Crystal record: VW2 (P-3m1)

VW2 was built from VMo2 (P-3m1) by replacing Mo by W.

Structure relaxed by r2SCAN in our DFT code. Relaxed separately: PBEsol (our DFT code).

Computing times, on virtual CPUs of a shared AMD EPYC server
Method | k-points | One run
r2SCAN (our DFT code) | 9×9×13 | 30 s on 1 CPU
PBEsol (our DFT code) | 9×9×13 | 19 s on 1 CPU
TASK (VASP) | 9×9×13 | not given
LAK (VASP) | 9×9×13 | not given
HSE06 (our DFT code) | 7×7×11 | 34 s on 2 CPUs
RPA@r2SCAN (VASP) | n/a | not given
One run is the wall time to compute the 3-atom cell from scratch, at fixed geometry with those k-points, plus any analysis of its bands, orbitals and charges, which differs between methods. The RPA's time for a cell covers about twenty starts of its program, on the primitive cell and several k-meshes, which count as one run.

The plasma energy is the unscreened one, from the bands' slopes on the Fermi surface, which was sampled on a fine grid of its own, and not on the k-mesh. It is not the plasmon's energy, which is shifted by transitions between bands. Among metals that have been measured, Drude fits to optical data mostly come within 10% of such values for simple and noble metals. They are up to about 40% lower for transition metals and their compounds, and lower still for strongly correlated ones. The mean over directions is a root mean square. Spin-orbit coupling can matter with W: in tests on metals with 5d elements, it lowered the plasma energy by 5% typically and 17% at most. The resistivity is only the part that phonons cause in a perfect, ordered crystal, by the Boltzmann equation with harmonic phonons and no thermal expansion. In tests, half of 74 compounds measured 1.1 to 2 times r2SCAN's value, or 1.2 to 2.1 times PBEsol's, in part from their defects. A quarter measured more, carbides often several times as much, and a few about a third less than was computed. Spin-orbit coupling is left out, and can matter with W: in tests with Ta, W, Re, Ir and Pt, leaving it out put the resistivity 4 to 36% low. The mean over directions is the inverse of the mean conductivity, and is near a polycrystal's value.

The crystal is trigonal (P-3m1). Its primitive cell in fractional coordinates:
a, b, c = 4.38, 4.38, 2.709 Å; α, β, γ = 90°, 90°, 120°
V 0 0 0
W 0.3333 0.6667 0.3324
W 0.6667 0.3333 0.6676

Property | r2SCAN | PBEsol
Formation energy (eV/atom) | −0.098 | −0.096
Volume per atom (Å³) | 15.01 | 14.78
Resistivity from phonons at 300 K (mean over directions), in μΩ cm | 4.8 | 4.3
Drude plasma energy (mean over directions), in eV | 6.59 | 6.88

It has no band gap in r2SCAN, and the states at the Fermi level are mainly V d and W d. It has none in HSE06 either.

At 0 K, r2SCAN finds no imaginary vibration in a supercell of 240 atoms. The RPA's numerical error is about 5 meV per atom in a crystal with a clear gap and 15 in one without, or at times three times that, so it doesn't resolve smaller differences. In RPA@r2SCAN (VASP), at the r2SCAN geometry, this crystal's formation energy from the elements is −0.096 eV/atom.